Relaxed structures: PtAg3

In PtAg3, one Pt atom in 8 was replaced by Al, Fe or Zn. All runs used one cell of 32 atoms, in which the atoms and the lattice relaxed.

Al substituting for Pt in PtAg3 (Pm-3m), 1 in 8, relaxed in r2SCAN:
{"group": "Pm-3m", "cell": {"a": 8.098}, "sites": [["Ag", "12i", 0, 0.2493, 0.2493], ["Ag", "12j", 0.2503, 0.2503, 0.5], ["Al", "1a", 0, 0, 0], ["Pt", "1b", 0.5, 0.5, 0.5], ["Pt", "3c", 0, 0.5, 0.5], ["Pt", "3d", 0, 0, 0.5]]}

Al substituting for Pt in PtAg3 (Pm-3m), 1 in 8, relaxed in PBEsol:
{"group": "Pm-3m", "cell": {"a": 8.015}, "sites": [["Ag", "12i", 0, 0.2494, 0.2494], ["Ag", "12j", 0.2504, 0.2504, 0.5], ["Al", "1a", 0, 0, 0], ["Pt", "1b", 0.5, 0.5, 0.5], ["Pt", "3c", 0, 0.5, 0.5], ["Pt", "3d", 0, 0, 0.5]]}

Al substituting for Pt in PtAg3 (Pm-3m), 1 in 8, relaxed in r2SCAN+rVV10:
{"group": "Pm-3m", "cell": {"a": 8.052}, "sites": [["Ag", "12i", 0, 0.2493, 0.2493], ["Ag", "12j", 0.2503, 0.2503, 0.5], ["Al", "1a", 0, 0, 0], ["Pt", "1b", 0.5, 0.5, 0.5], ["Pt", "3c", 0, 0.5, 0.5], ["Pt", "3d", 0, 0, 0.5]]}

Fe substituting for Pt in PtAg3 (Pm-3m), 1 in 8, spin-polarized, relaxed in r2SCAN:
{"group": "Pm-3m", "cell": {"a": 8.098}, "sites": [["Ag", "12i", 0, 0.2492, 0.2492], ["Ag", "12j", 0.2501, 0.2501, 0.5], ["Fe", "1a", 0, 0, 0], ["Pt", "1b", 0.5, 0.5, 0.5], ["Pt", "3c", 0, 0.5, 0.5], ["Pt", "3d", 0, 0, 0.5]]}

Fe substituting for Pt in PtAg3 (Pm-3m), 1 in 8, spin-polarized, relaxed in PBEsol:
{"group": "Pm-3m", "cell": {"a": 8.008}, "sites": [["Ag", "12i", 0, 0.2486, 0.2486], ["Ag", "12j", 0.25, 0.25, 0.5], ["Fe", "1a", 0, 0, 0], ["Pt", "1b", 0.5, 0.5, 0.5], ["Pt", "3c", 0, 0.5, 0.5], ["Pt", "3d", 0, 0, 0.5]]}

Fe substituting for Pt in PtAg3 (Pm-3m), 1 in 8, spin-polarized, relaxed in r2SCAN+rVV10:
{"group": "Pm-3m", "cell": {"a": 8.05}, "sites": [["Ag", "12i", 0, 0.2491, 0.2491], ["Ag", "12j", 0.2501, 0.2501, 0.5], ["Fe", "1a", 0, 0, 0], ["Pt", "1b", 0.5, 0.5, 0.5], ["Pt", "3c", 0, 0.5, 0.5], ["Pt", "3d", 0, 0, 0.5]]}

Zn substituting for Pt in PtAg3 (Pm-3m), 1 in 8, relaxed in r2SCAN:
{"group": "Pm-3m", "cell": {"a": 8.095}, "sites": [["Ag", "12i", 0, 0.2491, 0.2491], ["Ag", "12j", 0.25, 0.25, 0.5], ["Pt", "1b", 0.5, 0.5, 0.5], ["Pt", "3c", 0, 0.5, 0.5], ["Pt", "3d", 0, 0, 0.5], ["Zn", "1a", 0, 0, 0]]}

Zn substituting for Pt in PtAg3 (Pm-3m), 1 in 8, relaxed in PBEsol:
{"group": "Pm-3m", "cell": {"a": 8.011}, "sites": [["Ag", "12i", 0, 0.2492, 0.2492], ["Ag", "12j", 0.2501, 0.2501, 0.5], ["Pt", "1b", 0.5, 0.5, 0.5], ["Pt", "3c", 0, 0.5, 0.5], ["Pt", "3d", 0, 0, 0.5], ["Zn", "1a", 0, 0, 0]]}

Zn substituting for Pt in PtAg3 (Pm-3m), 1 in 8, relaxed in r2SCAN+rVV10:
{"group": "Pm-3m", "cell": {"a": 8.047}, "sites": [["Ag", "12i", 0, 0.249, 0.249], ["Ag", "12j", 0.25, 0.25, 0.5], ["Pt", "1b", 0.5, 0.5, 0.5], ["Pt", "3c", 0, 0.5, 0.5], ["Pt", "3d", 0, 0, 0.5], ["Zn", "1a", 0, 0, 0]]}
